Relaxed structures: CdInGaO4

In CdInGaO4, one O atom in 16 (next to 2 Cd, 1 Ga and 1 In) was replaced by H, N or F. All runs used one cell of 28 atoms, in which the atoms and the lattice relaxed.

CdInGaO4 (Cm), relaxed in r2SCAN:
{"group": "Cm", "cell": {"a": 10.862, "b": 6.161, "c": 6.396, "beta": 124.77}, "sites": [["Cd", "4b", 0.2483, 0.2546, 0.4992], ["Ga", "2a", 0.0003, 0.5, 0.9909], ["Ga", "2a", 0.3635, 0.5, 0.1094], ["In", "2a", 0.0007, 0.5, 0.4991], ["In", "2a", 0.1386, 0, 0.8926], ["O", "2a", 0.2277, 0.5, 0.2099], ["O", "2a", 0.2418, 0.5, 0.7548], ["O", "2a", 0.2665, 0, 0.2773], ["O", "2a", 0.2823, 0, 0.7808], ["O", "4b", 0.0026, 0.2743, 0.7658], ["O", "4b", 0.4885, 0.2422, 0.2275]]}

CdInGaO4 (Cm), relaxed in r2SCAN+D3(BJ)-ATM:
{"group": "Cm", "cell": {"a": 10.843, "b": 6.145, "c": 6.383, "beta": 124.75}, "sites": [["Cd", "4b", 0.2483, 0.2547, 0.4992], ["Ga", "2a", 0.0002, 0.5, 0.9912], ["Ga", "2a", 0.3637, 0.5, 0.1096], ["In", "2a", 0.0007, 0.5, 0.4992], ["In", "2a", 0.1385, 0, 0.8924], ["O", "2a", 0.2278, 0.5, 0.2098], ["O", "2a", 0.2418, 0.5, 0.755], ["O", "2a", 0.2665, 0, 0.2771], ["O", "2a", 0.2822, 0, 0.7807], ["O", "4b", 0.0025, 0.2742, 0.7658], ["O", "4b", 0.4886, 0.2421, 0.2274]]}

H substituting for O (next to 2 Cd, 1 Ga and 1 In) in CdInGaO4 (Cm), 1 in 16, relaxed in r2SCAN:
28
Lattice="0 6.1834 0 -1.8377 -3.0917 -5.1903 -11.1324 0 -0.089" pbc="T T T"
Ga -1.843 0 -5.104
Ga -7.18 3.092 -4.971
O -8.287 -1.75 -4.094
O -8.287 1.75 -4.094
O -11.308 0 -4.018
O -10.954 3.092 -3.977
O -2.694 -1.383 -3.934
O -5.406 0 -3.873
O -2.694 1.383 -3.934
O -5.656 3.092 -3.807
In -7.365 0 -3.359
In -1.749 3.092 -3.187
In -9.32 3.092 -2.657
In -3.727 0 -2.57
Ga -11.205 0 -2.089
Ga -5.62 3.092 -1.897
H -7.652 0 -1.576
O -7.457 3.092 -1.47
O -1.855 0 -1.432
O -10.287 1.578 -1.392
O -10.287 4.606 -1.392
O -4.812 1.431 -1.213
O -4.812 4.753 -1.213
O -1.554 3.092 -1.123
Cd -8.362 1.55 -0.121
Cd -8.362 4.634 -0.121
Cd -2.722 1.524 -0.03
Cd -2.722 4.66 -0.03

H substituting for O (next to 2 Cd, 1 Ga and 1 In) in CdInGaO4 (Cm), 1 in 16, relaxed in PBEsol:
28
Lattice="0 6.172 0 -1.838 -3.086 -5.1898 -11.1336 0 -0.0892" pbc="T T T"
Ga -1.838 0 -5.114
Ga -7.178 3.086 -4.973
O -8.292 -1.742 -4.096
O -8.292 1.742 -4.096
O -11.301 0 -4.021
O -10.952 3.086 -3.981
O -2.699 -1.383 -3.939
O -5.407 0 -3.883
O -2.699 1.383 -3.939
O -5.649 3.086 -3.807
In -7.362 0 -3.346
In -1.748 3.086 -3.19
In -9.319 3.086 -2.657
In -3.728 0 -2.573
Ga -11.207 0 -2.089
Ga -5.62 3.086 -1.894
H -7.658 0 -1.561
O -7.462 3.086 -1.464
O -1.861 0 -1.43
O -10.287 1.581 -1.382
O -10.287 4.591 -1.382
O -4.808 1.425 -1.212
O -4.808 4.747 -1.212
O -1.567 3.086 -1.127
Cd -8.361 1.547 -0.121
Cd -8.361 4.625 -0.121
Cd -2.723 1.519 -0.031
Cd -2.723 4.653 -0.031

H substituting for O (next to 2 Cd, 1 Ga and 1 In) in CdInGaO4 (Cm), 1 in 16, relaxed in r2SCAN+D3(BJ)-ATM:
28
Lattice="0 6.1669 0 -1.8347 -3.0835 -5.1793 -11.1116 0 -0.0897" pbc="T T T"
Ga -1.838 0 -5.098
Ga -7.168 3.083 -4.962
O -8.272 -1.743 -4.084
O -8.272 1.743 -4.084
O -11.285 0 -4.01
O -10.935 3.083 -3.968
O -2.69 -1.38 -3.93
O -5.398 0 -3.864
O -2.69 1.38 -3.93
O -5.645 3.083 -3.799
In -7.352 0 -3.344
In -1.748 3.083 -3.182
In -9.303 3.083 -2.651
In -3.72 0 -2.567
Ga -11.184 0 -2.086
Ga -5.608 3.083 -1.893
H -7.634 0 -1.562
O -7.442 3.083 -1.47
O -1.851 0 -1.432
O -10.268 1.574 -1.387
O -10.268 4.593 -1.387
O -4.805 1.426 -1.21
O -4.805 4.741 -1.21
O -1.552 3.083 -1.124
Cd -8.344 1.545 -0.123
Cd -8.344 4.622 -0.123
Cd -2.719 1.52 -0.032
Cd -2.719 4.647 -0.032

N substituting for O (next to 2 Cd, 1 Ga and 1 In) in CdInGaO4 (Cm), 1 in 16, spin-polarized, relaxed in r2SCAN:
28
Lattice="0 6.1666 0 -1.7554 -3.0833 -5.1673 -11.0815 0 0.0709" pbc="T T T"
Cd -10.09 -1.52 -5.099
Ga -1.798 0 -5.116
Cd -10.09 1.52 -5.099
Ga -7.328 3.083 -5.019
O -8.184 -1.686 -3.86
O -2.636 -1.39 -3.936
O -5.314 0 -3.869
O -2.636 1.39 -3.936
O -8.184 1.686 -3.86
O -5.713 3.083 -3.893
O -11.23 0 -3.833
O -10.868 3.083 -3.748
In -1.7 3.083 -3.168
In -7.203 0 -3.13
In -3.668 0 -2.576
In -9.195 3.083 -2.498
Ga -5.586 3.083 -1.965
Ga -11.141 0 -1.905
O -1.837 0 -1.416
O -4.689 1.521 -1.32
O -7.363 3.083 -1.34
O -4.689 4.645 -1.32
O -10.258 1.591 -1.22
O -10.258 4.576 -1.22
O -1.59 3.083 -1.116
N -7.128 0 -1.04
Cd -2.779 1.513 -0.025
Cd -2.779 4.654 -0.025

N substituting for O (next to 2 Cd, 1 Ga and 1 In) in CdInGaO4 (Cm), 1 in 16, spin-polarized, relaxed in PBEsol:
28
Lattice="0 6.1564 0 -1.7584 -3.0782 -5.1649 -11.0737 0 0.0619" pbc="T T T"
Cd -10.07 -1.515 -5.108
Ga -1.796 0 -5.138
Cd -10.07 1.515 -5.108
Ga -7.327 3.078 -5.037
O -8.177 -1.675 -3.854
O -2.638 -1.387 -3.947
O -11.205 0 -3.855
O -5.318 0 -3.869
O -2.638 1.387 -3.947
O -8.177 1.675 -3.854
O -5.702 3.078 -3.898
O -10.863 3.078 -3.765
In -1.703 3.078 -3.176
In -7.197 0 -3.088
In -3.663 0 -2.583
In -9.188 3.078 -2.509
Ga -5.58 3.078 -1.97
Ga -11.132 0 -1.916
O -1.838 0 -1.416
O -4.692 1.506 -1.314
O -7.359 3.078 -1.343
O -4.692 4.65 -1.314
O -10.254 1.596 -1.222
O -10.254 4.56 -1.222
O -1.61 3.078 -1.124
N -7.161 0 -1.006
Cd -2.783 1.511 -0.027
Cd -2.783 4.646 -0.027

N substituting for O (next to 2 Cd, 1 Ga and 1 In) in CdInGaO4 (Cm), 1 in 16, spin-polarized, relaxed in r2SCAN+D3(BJ)-ATM:
28
Lattice="0 6.147 0 -1.7562 -3.0735 -5.1568 -11.0684 0 0.0646" pbc="T T T"
Cd -10.081 -1.514 -5.094
Ga -1.796 0 -5.11
Cd -10.081 1.514 -5.094
Ga -7.319 3.073 -5.023
O -8.176 -1.68 -3.862
O -2.635 -1.386 -3.93
O -5.308 0 -3.859
O -2.635 1.386 -3.93
O -8.176 1.68 -3.862
O -5.708 3.073 -3.882
O -11.219 0 -3.829
O -10.857 3.073 -3.744
In -1.7 3.073 -3.162
In -7.198 0 -3.13
In -3.663 0 -2.572
In -9.183 3.073 -2.5
Ga -5.58 3.073 -1.961
Ga -11.128 0 -1.907
O -1.834 0 -1.415
O -4.686 1.513 -1.311
O -7.355 3.073 -1.343
O -4.686 4.634 -1.311
O -10.248 1.587 -1.22
O -10.248 4.56 -1.22
O -1.59 3.073 -1.115
N -7.125 0 -1.044
Cd -2.775 1.506 -0.024
Cd -2.775 4.641 -0.024

F substituting for O (next to 2 Cd, 1 Ga and 1 In) in CdInGaO4 (Cm), 1 in 16, relaxed in r2SCAN:
28
Lattice="0 6.1974 0 -1.8208 -3.0987 -5.1755 -11.1826 0 -0.0356" pbc="T T T"
Cd -4.562 -1.581 -5.18
Cd -4.562 1.581 -5.18
Ga -1.851 0 -5.084
Ga -7.27 3.099 -5.037
O -8.319 -1.764 -4.054
O -8.319 1.764 -4.054
O -2.69 -1.393 -3.902
O -11.386 0 -3.921
O -2.69 1.393 -3.902
O -10.984 3.099 -3.895
O -5.37 0 -3.842
O -5.726 3.099 -3.83
In -7.358 0 -3.544
In -1.726 3.099 -3.165
In -9.333 3.099 -2.594
In -3.711 0 -2.54
Ga -11.255 0 -2.001
Ga -5.678 3.099 -1.923
F -7.355 0 -1.423
O -1.858 0 -1.396
O -7.487 3.099 -1.413
O -10.347 1.587 -1.326
O -10.347 4.61 -1.326
O -4.811 1.461 -1.205
O -4.811 4.736 -1.205
O -1.579 3.099 -1.101
Cd -8.446 1.584 -0.034
Cd -8.446 4.613 -0.034

F substituting for O (next to 2 Cd, 1 Ga and 1 In) in CdInGaO4 (Cm), 1 in 16, relaxed in PBEsol:
28
Lattice="0 6.1862 0 -1.8208 -3.0931 -5.174 -11.1899 0 -0.0329" pbc="T T T"
Cd -4.565 -1.58 -5.178
Cd -4.565 1.58 -5.178
Ga -1.847 0 -5.096
Ga -7.276 3.093 -5.045
O -8.33 -1.758 -4.053
O -8.33 1.758 -4.053
O -2.694 -1.392 -3.906
O -11.388 0 -3.913
O -2.694 1.392 -3.906
O -10.986 3.093 -3.895
O -5.368 0 -3.849
O -5.728 3.093 -3.832
In -7.356 0 -3.545
In -1.724 3.093 -3.168
In -9.334 3.093 -2.588
In -3.709 0 -2.541
Ga -11.263 0 -1.993
Ga -5.683 3.093 -1.922
F -7.352 0 -1.422
O -1.862 0 -1.389
O -7.497 3.093 -1.402
O -10.354 1.593 -1.309
O -10.354 4.593 -1.309
O -4.809 1.457 -1.204
O -4.809 4.729 -1.204
O -1.594 3.093 -1.104
Cd -8.452 1.586 -0.026
Cd -8.452 4.601 -0.026

F substituting for O (next to 2 Cd, 1 Ga and 1 In) in CdInGaO4 (Cm), 1 in 16, relaxed in r2SCAN+D3(BJ)-ATM:
28
Lattice="0 6.1816 0 -1.8176 -3.0908 -5.1639 -11.1637 0 -0.0352" pbc="T T T"
Cd -4.557 -1.577 -5.169
Cd -4.557 1.577 -5.169
Ga -1.847 0 -5.077
Ga -7.262 3.091 -5.031
O -8.306 -1.758 -4.044
O -8.306 1.758 -4.044
O -2.687 -1.39 -3.897
O -11.368 0 -3.91
O -2.687 1.39 -3.897
O -10.966 3.091 -3.885
O -5.362 0 -3.831
O -5.719 3.091 -3.823
In -7.346 0 -3.529
In -1.725 3.091 -3.16
In -9.316 3.091 -2.587
In -3.703 0 -2.535
Ga -11.236 0 -1.996
Ga -5.666 3.091 -1.92
F -7.326 0 -1.408
O -1.854 0 -1.394
O -7.472 3.091 -1.411
O -10.33 1.584 -1.32
O -10.33 4.598 -1.32
O -4.802 1.459 -1.204
O -4.802 4.723 -1.204
O -1.578 3.091 -1.101
Cd -8.431 1.581 -0.033
Cd -8.431 4.6 -0.033
